Relaxed structures: Cs2ScCoBr6

Films of Cs2ScCoBr6 with (10-10) faces were cut to different thicknesses. Each has the bulk's composition, and bare surfaces. The in-plane lattice was held at the bulk's, and all atoms relaxed.

The (10-10) surface of Cs2ScCoBr6 (P-3m1), 6.6 Å film, spin-polarized, relaxed in r2SCAN (VASP):
10
Lattice="6.205 0 0 0 7.7156 0 0 0 17.3772" pbc="T T F"
Br 4.698 3.858 6.573
Cs 4.675 0 6.744
Br 1.556 1.98 7.567
Br 1.556 5.735 7.567
Co 0 3.858 8.689
Sc 3.102 3.858 8.689
Br 4.649 1.98 9.81
Br 4.649 5.735 9.81
Cs 1.53 0 10.633
Br 1.507 3.858 10.805

The (10-10) surface of Cs2ScCoBr6 (P-3m1), 6.6 Å film, spin-polarized, relaxed in PBEsol (VASP):
10
Lattice="6.0586 0 0 0 7.5816 0 0 0 17.3772" pbc="T T F"
Br 4.612 3.791 6.593
Cs 4.536 0 6.786
Br 1.486 1.939 7.582
Br 1.486 5.642 7.582
Co 0 3.791 8.689
Sc 3.029 3.791 8.689
Br 4.573 1.939 9.795
Br 4.573 5.642 9.795
Cs 1.523 0 10.591
Br 1.447 3.791 10.784

The (10-10) surface of Cs2ScCoBr6 (P-3m1), 13.1 Å film, spin-polarized, relaxed in r2SCAN (VASP):
20
Lattice="6.205 0 0 0 7.7156 0 0 0 23.9431" pbc="T T F"
Br 4.694 3.858 6.486
Cs 4.667 0 6.699
Br 1.545 1.949 7.517
Br 1.545 5.767 7.517
Co 0.098 3.858 8.583
Sc 3.058 3.858 8.57
Br 4.658 2.018 9.713
Br 4.658 5.697 9.713
Br 1.528 3.858 10.757
Cs 1.553 0 10.876
Cs 4.652 3.858 13.067
Br 4.677 0 13.186
Br 1.547 1.839 14.23
Br 1.547 5.876 14.23
Sc 3.147 0 15.373
Co 6.107 0 15.36
Br 4.66 1.909 16.426
Br 4.66 5.807 16.426
Cs 1.538 3.858 17.245
Br 1.511 0 17.457

The (10-10) surface of Cs2ScCoBr6 (P-3m1), 13.1 Å film, spin-polarized, relaxed in PBEsol (VASP):
20
Lattice="6.0586 0 0 0 7.5816 0 0 0 23.9431" pbc="T T F"
Br 4.61 3.791 6.558
Cs 4.529 0 6.798
Br 1.477 1.914 7.598
Br 1.477 5.668 7.598
Sc 3.003 3.791 8.629
Co 0.04 3.791 8.65
Br 4.581 1.972 9.765
Br 4.581 5.61 9.765
Br 1.468 3.791 10.783
Cs 1.539 0 10.888
Cs 4.52 3.791 13.055
Br 4.591 0 13.16
Br 1.478 1.819 14.178
Br 1.478 5.763 14.178
Sc 3.056 0 15.314
Co 6.019 0 15.293
Br 4.582 1.877 16.345
Br 4.582 5.705 16.345
Cs 1.53 3.791 17.145
Br 1.448 0 17.385

The (10-10) surface of Cs2ScCoBr6 (P-3m1), 19.7 Å film, spin-polarized, relaxed in r2SCAN (VASP):
30
Lattice="6.205 0 0 0 7.7156 0 0 0 30.5089" pbc="T T F"
Br 4.69 3.858 6.423
Cs 4.667 0 6.634
Br 1.544 1.949 7.453
Br 1.544 5.766 7.453
Co 0.096 3.858 8.516
Sc 3.055 3.858 8.511
Br 4.656 2.019 9.651
Br 4.656 5.697 9.651
Br 1.524 3.858 10.695
Cs 1.548 0 10.807
Cs 4.649 3.858 13.018
Br 4.668 0 13.1
Br 1.538 1.867 14.176
Br 1.538 5.849 14.176
Co 0 0 15.254
Sc 3.102 0 15.254
Br 4.667 1.867 16.333
Br 4.667 5.849 16.333
Br 1.537 0 17.409
Cs 1.556 3.858 17.491
Cs 4.657 0 19.702
Br 4.681 3.858 19.814
Br 1.549 2.019 20.858
Br 1.549 5.697 20.858
Sc 3.15 3.858 21.998
Co 6.109 3.858 21.993
Br 4.661 1.949 23.056
Br 4.661 5.766 23.056
Cs 1.538 0 23.875
Br 1.515 3.858 24.086

The (10-10) surface of Cs2ScCoBr6 (P-3m1), 19.7 Å film, spin-polarized, relaxed in PBEsol (VASP):
30
Lattice="6.0586 0 0 0 7.5816 0 0 0 30.5089" pbc="T T F"
Br 4.606 3.791 6.548
Cs 4.525 0 6.784
Br 1.473 1.913 7.588
Br 1.473 5.668 7.588
Co 0.037 3.791 8.638
Sc 2.998 3.791 8.618
Br 4.577 1.973 9.753
Br 4.577 5.609 9.753
Br 1.465 3.791 10.774
Cs 1.533 0 10.877
Br 4.588 0 13.126
Cs 4.516 3.791 13.057
Br 1.471 1.843 14.19
Br 1.471 5.738 14.19
Co 0 0 15.254
Sc 3.029 0 15.254
Br 4.588 1.843 16.319
Br 4.588 5.738 16.319
Br 1.471 0 17.383
Cs 1.542 3.791 17.452
Cs 4.525 0 19.632
Br 4.594 3.791 19.735
Br 1.481 1.973 20.756
Br 1.481 5.609 20.756
Sc 3.061 3.791 21.891
Co 6.022 3.791 21.87
Br 4.586 1.913 22.921
Br 4.586 5.668 22.921
Cs 1.534 0 23.725
Br 1.452 3.791 23.961
